Relaxed structures: MgZn7O8

A uniaxial stress strained MgZn7O8 along [010]. Positive strain is tensile. Indices refer to the conventional cell of the ordered crystal (Pm). On the hexagonal axes of the simpler crystal in which Mg and Zn aren't told apart, [010] is of the type <11-20>. The atoms and the rest of the lattice relaxed, so that the only stress is the imposed one.

MgZn7O8 (Pm), -1.6% uniaxial strain along [010], relaxed in PBE:
{"group": "Pm", "cell": {"a": 5.717, "b": 3.233, "c": 10.6, "beta": 90.01}, "sites": [["Mg", "1b", 0.8323, 0.5, 0.5006], ["O", "1a", 0.3355, 0, 0.8106], ["O", "1a", 0.336, 0, 0.3108], ["O", "1a", 0.6649, 0, 0.0602], ["O", "1a", 0.6667, 0, 0.5595], ["O", "1b", 0.1622, 0.5, 0.5598], ["O", "1b", 0.1641, 0.5, 0.0606], ["O", "1b", 0.8353, 0.5, 0.3125], ["O", "1b", 0.8356, 0.5, 0.8093], ["Zn", "1a", 0.3344, 0, 0.9997], ["Zn", "1a", 0.3361, 0, 0.5007], ["Zn", "1a", 0.6644, 0, 0.7483], ["Zn", "1a", 0.6668, 0, 0.2491], ["Zn", "1b", 0.1645, 0.5, 0.2499], ["Zn", "1b", 0.1667, 0.5, 0.7487], ["Zn", "1b", 0.8346, 0.5, 0.9986]]}

MgZn7O8 (Pm), -0.8% uniaxial strain along [010], relaxed in PBE:
{"group": "Pm", "cell": {"a": 5.697, "b": 3.259, "c": 10.579, "beta": 90.0}, "sites": [["Mg", "1b", 0.8318, 0.5, 0.5009], ["O", "1a", 0.3343, 0, 0.8103], ["O", "1a", 0.3347, 0, 0.3105], ["O", "1a", 0.6661, 0, 0.0599], ["O", "1a", 0.6678, 0, 0.5593], ["O", "1b", 0.1634, 0.5, 0.5595], ["O", "1b", 0.1653, 0.5, 0.0604], ["O", "1b", 0.8341, 0.5, 0.3123], ["O", "1b", 0.8344, 0.5, 0.809], ["Zn", "1a", 0.3338, 0, 0], ["Zn", "1a", 0.3355, 0, 0.5009], ["Zn", "1a", 0.665, 0, 0.7486], ["Zn", "1a", 0.6674, 0, 0.2494], ["Zn", "1b", 0.1651, 0.5, 0.2501], ["Zn", "1b", 0.1674, 0.5, 0.749], ["Zn", "1b", 0.834, 0.5, 0.9988]]}

MgZn7O8 (Pm), +0.8% uniaxial strain along [010], relaxed in PBE:
{"group": "Pm", "cell": {"a": 5.658, "b": 3.312, "c": 10.534, "beta": 90.0}, "sites": [["Mg", "1b", 0.8308, 0.5, 0.4986], ["O", "1a", 0.3318, 0, 0.1901], ["O", "1a", 0.3321, 0, 0.6901], ["O", "1a", 0.6687, 0, 0.9406], ["O", "1a", 0.6701, 0, 0.4412], ["O", "1b", 0.1659, 0.5, 0.441], ["O", "1b", 0.1678, 0.5, 0.9402], ["O", "1b", 0.8316, 0.5, 0.6882], ["O", "1b", 0.8319, 0.5, 0.1916], ["Zn", "1a", 0.3326, 0, 0.9994], ["Zn", "1a", 0.3343, 0, 0.4986], ["Zn", "1a", 0.6662, 0, 0.2509], ["Zn", "1a", 0.6686, 0, 0.7501], ["Zn", "1b", 0.1662, 0.5, 0.7494], ["Zn", "1b", 0.1687, 0.5, 0.2505], ["Zn", "1b", 0.8327, 0.5, 0.0007]]}

MgZn7O8 (Pm), +1.6% uniaxial strain along [010], relaxed in PBE:
{"group": "Pm", "cell": {"a": 5.638, "b": 3.338, "c": 10.51, "beta": 90.01}, "sites": [["Mg", "1b", 0.8303, 0.5, 0.4983], ["O", "1a", 0.3305, 0, 0.1904], ["O", "1a", 0.3308, 0, 0.6904], ["O", "1a", 0.67, 0, 0.9409], ["O", "1a", 0.6713, 0, 0.4415], ["O", "1b", 0.1672, 0.5, 0.4412], ["O", "1b", 0.1691, 0.5, 0.9405], ["O", "1b", 0.8302, 0.5, 0.6885], ["O", "1b", 0.8307, 0.5, 0.1919], ["Zn", "1a", 0.332, 0, 0.9991], ["Zn", "1a", 0.3337, 0, 0.4984], ["Zn", "1a", 0.6668, 0, 0.2506], ["Zn", "1a", 0.6692, 0, 0.7498], ["Zn", "1b", 0.1667, 0.5, 0.7491], ["Zn", "1b", 0.1694, 0.5, 0.2502], ["Zn", "1b", 0.8322, 0.5, 0.0004]]}

MgZn7O8 (Pm), +1.6% uniaxial strain along [010], other dimensions held, relaxed in PBE:
{"group": "Pm", "cell": {"a": 5.678, "b": 3.338, "c": 10.556, "beta": 90.0}, "sites": [["Mg", "1b", 0.8306, 0.5, 0.4984], ["O", "1a", 0.3314, 0, 0.1903], ["O", "1a", 0.3317, 0, 0.6903], ["O", "1a", 0.6691, 0, 0.9409], ["O", "1a", 0.6704, 0, 0.4414], ["O", "1b", 0.1665, 0.5, 0.4411], ["O", "1b", 0.1683, 0.5, 0.9404], ["O", "1b", 0.8311, 0.5, 0.6885], ["O", "1b", 0.8315, 0.5, 0.1918], ["Zn", "1a", 0.3324, 0, 0.9992], ["Zn", "1a", 0.3341, 0, 0.4984], ["Zn", "1a", 0.6664, 0, 0.2506], ["Zn", "1a", 0.6688, 0, 0.7499], ["Zn", "1b", 0.1664, 0.5, 0.7492], ["Zn", "1b", 0.169, 0.5, 0.2502], ["Zn", "1b", 0.8326, 0.5, 0.0005]]}
